Crystal record: Li2NiPbO4 (P2/m)

Li2NiPbO4 was modelled from Na2NiPbO4 (P2/m) by replacing Na by Li.

Method
r2SCAN: meta-GGA DFT, gave the structure
HSE06: hybrid DFT, relaxed for itself
PBEsol: plane-wave DFT, relaxed for itself

Computing times, on virtual CPUs of a shared Intel Xeon server
Method | k-points | One run
r2SCAN | 7×12×7 | 2.8 min on 2 CPUs
PBEsol | 7×12×7 | 2.5 min on 2 CPUs
HSE06 | 7×11×7 | 2.5 min on 8 CPUs
PBEsol+DMFT (w2dynamics) | 12×8×8 | not given
One run is the wall time to compute the 8-atom cell from scratch, at fixed geometry with those k-points, plus any analysis of its bands, orbitals and charges, which differs between methods. DMFT's k-points and times are for primitive cells, which can have fewer atoms, and one run covers its bands and all the iterations of its loop.

Spin-orbit coupling is left out of the properties listed below, though the crystal holds Pb. Bulk Li2NiPbO4 was computed with parallel spins. At its relaxed geometry under PBEsol, the lower of two antiparallel starts ends within 15 meV per magnetic atom, so the true order is left open.

Structure
The crystal is monoclinic (P2/m). Its primitive cell in POSCAR format:
Li2NiPbO4
1.0
5.2992 0 0.0357
0 3.1626 0
-1.6861 0 4.9327
O Li Ni Pb
4 2 1 1
Direct
0.2547 0 0.7471
0.7453 0 0.2529
0.2656 0.5 0.2694
0.7344 0.5 0.7306
0 0 0
0.5 0.5 0
0.5 0 0.5
0 0.5 0.5

Li has 6 O at 2.15 to 2.28 Å; Ni has 6 O at 2.10 to 2.13 Å; Pb has 6 O at 2.12 to 2.21 Å.

Properties
Band gap (eV): r2SCAN gives 0.98, HSE06 gives 2.44, PBEsol gives 0.14
Formation energy (eV/atom): r2SCAN gives −1.459, HSE06 gives −1.415, PBEsol gives −1.254
Spin moment per atom (μB): r2SCAN gives 0.25, HSE06 gives 0.25, PBEsol gives 0.25
Volume per atom (Å³): r2SCAN gives 10.36, HSE06 gives 10.33, PBEsol gives 10.31
Harmonic-mean electron mass (m_e): r2SCAN gives 0.451, HSE06 gives 0.421

In r2SCAN the valence edge is mainly O p and Ni d. Dynamical mean-field theory (PBEsol+DMFT in w2dynamics; U = 8.9 eV and J = 0.93 eV on Ni d; a static U of 8 eV on O p) describes the paramagnet at 600 K. Such results depend on U and J, and a gap is typically 0.6 eV off. The paramagnet is an insulator, whose states are 53% Ni d just below the gap and 1% just above. It has a gap of about 2.0 eV and unscreened d moments of up to 1.9 μB.

Stability
At 0 K, the machine-learned potential CHGNet 0.3.0 finds it unstable, with imaginary vibration at the zone centre (down to 87i cm⁻¹).